Tetragonal Al8P2As4BiSb from first principles

Al8P2As4BiSb was built from Ga4PAs2Sb (P-4m2; itself made from GaAs by substitution) by replacing 50% of the Sb by Bi in an ordered pattern, then replacing Ga by Al.

How was it computed?
Structure relaxed by r2SCAN in the program VASP. Also run on that structure: the hybrid HSE06 (VASP). Relaxed separately: PBEsol (VASP) and the machine-learned potential PET-OMat-S.

Computing times, on virtual CPUs of a shared Intel Xeon server
Method | k-points | One run
r2SCAN (VASP) | 5×5×5 | 6 min on 1 CPU
PBEsol (VASP) | 5×5×5 | 3.8 min on 1 CPU
mBEEF (VASP) | 5×5×5 | 5.6 min on 1 CPU
HSE06 (VASP) | 3×3×3 | 2.6 min on 16 CPUs
PET-OMat-S | n/a | under 1 s on 1 CPU
One run is the wall time to compute the 16-atom cell from scratch, at fixed geometry with those k-points, plus any analysis of its bands, orbitals and charges, which differs between methods.

Spin-orbit coupling is left out of the properties listed below, though the crystal holds Bi and Sb. The formation energy's elemental references include orthorhombic P.

What does the calculation predict?
Property | r2SCAN | HSE06 | PBEsol | PET-OMat-S
Band gap (eV) | 1.16 | 1.45 | 0.77 | n/a
Formation energy (eV/atom) | −0.487 | n/a | −0.319 | −0.358
Volume per atom (Å³) | 23.99 | n/a | 23.97 | 24.66
Bulk modulus (GPa) | n/a | n/a | n/a | 64
Harmonic-mean electron mass (m_e) | 0.321 | n/a | 0.289 | n/a

In r2SCAN the gap is nearly direct; the valence edge is mainly Bi p and Sb p; the conduction edge is mainly Al p and As s.

What is known of its stability?
At 0 K, PET-OMat-S finds no imaginary vibration in a supercell of 64 atoms.

Where are the atoms?
Tetragonal, I-42m (No. 121), with a = 5.769 Å, c = 23.067 Å
P 4e (0, 0, 0.2505)
Al 8i (0.253, 0.253, 0.0726), 8i (0.251, 0.251, 0.3062)
As 8h (0, 1/2, 0.1333)
Bi 2a (0, 0, 0)
Sb 2b (0, 0, 1/2)